Relaxed structures: KGaSe2

In KGaSe2, a fraction x of the Ga atoms was replaced by Al. Every composition used one cell of 8 atoms with 2 of these sites, and the atoms and the lattice relaxed.

KGaSe2 (I-42d), relaxed in LAK (VASP):
{"group": "I-42d", "cell": {"a": 7.29, "c": 8.946}, "sites": [["Ga", "4b", 0, 0, 0.5], ["K", "4a", 0, 0, 0], ["Se", "8d", 0.1617, 0.25, 0.625]]}

KGaSe2 (I-42d), relaxed in MS-PBEl (VASP):
{"group": "I-42d", "cell": {"a": 7.363, "c": 9.028}, "sites": [["Ga", "4b", 0, 0, 0.5], ["K", "4a", 0, 0, 0], ["Se", "8d", 0.154, 0.25, 0.625]]}

KGaSe2 (I-42d), relaxed in LDA (CP2K):
{"group": "I-42d", "cell": {"a": 7.184, "c": 8.383}, "sites": [["Ga", "4b", 0, 0, 0.5], ["K", "4a", 0, 0, 0], ["Se", "8d", 0.1663, 0.25, 0.625]]}

K2AlGaSe4 (I-4), relaxed in PBEsol (our DFT code):
{"group": "I-4", "cell": {"a": 7.228, "c": 8.624}, "sites": [["Al", "2d", 0, 0.5, 0.75], ["Ga", "2a", 0, 0, 0], ["K", "2b", 0, 0, 0.5], ["K", "2c", 0, 0.5, 0.25], ["Se", "8g", 0.161, 0.2493, 0.8712]]}

K2AlGaSe4 (I-4), relaxed in LAK (VASP):
{"group": "I-4", "cell": {"a": 7.251, "c": 8.941}, "sites": [["Al", "2c", 0, 0.5, 0.25], ["Ga", "2b", 0, 0, 0.5], ["K", "2a", 0, 0, 0], ["K", "2d", 0, 0.5, 0.75], ["Se", "8g", 0.1596, 0.7488, 0.3719]]}

K2AlGaSe4 (I-4), relaxed in MS-PBEl (VASP):
{"group": "I-4", "cell": {"a": 7.323, "c": 9.055}, "sites": [["Al", "2d", 0, 0.5, 0.75], ["Ga", "2a", 0, 0, 0], ["K", "2b", 0, 0, 0.5], ["K", "2c", 0, 0.5, 0.25], ["Se", "8g", 0.1529, 0.2504, 0.872]]}

K2AlGaSe4 (I-4), relaxed in LDA (CP2K):
{"group": "I-4", "cell": {"a": 7.159, "c": 8.4}, "sites": [["Al", "2c", 0, 0.5, 0.25], ["Ga", "2b", 0, 0, 0.5], ["K", "2a", 0, 0, 0], ["K", "2d", 0, 0.5, 0.75], ["Se", "8g", 0.1651, 0.7504, 0.3707]]}

KAlSe2 (I-42d), relaxed in r2SCAN (our DFT code):
{"group": "I-42d", "cell": {"a": 7.214, "c": 8.819}, "sites": [["Al", "4b", 0, 0, 0.5], ["K", "4a", 0, 0, 0], ["Se", "8d", 0.1563, 0.25, 0.625]]}

KAlSe2 (I-42d), relaxed in LAK (VASP):
{"group": "I-42d", "cell": {"a": 7.212, "c": 8.953}, "sites": [["Al", "4b", 0, 0, 0.5], ["K", "4a", 0, 0, 0], ["Se", "8d", 0.157, 0.25, 0.625]]}

KAlSe2 (I-42d), relaxed in MS-PBEl (VASP):
{"group": "I-42d", "cell": {"a": 7.273, "c": 9.136}, "sites": [["Al", "4b", 0, 0, 0.5], ["K", "4a", 0, 0, 0], ["Se", "8d", 0.1513, 0.75, 0.625]]}
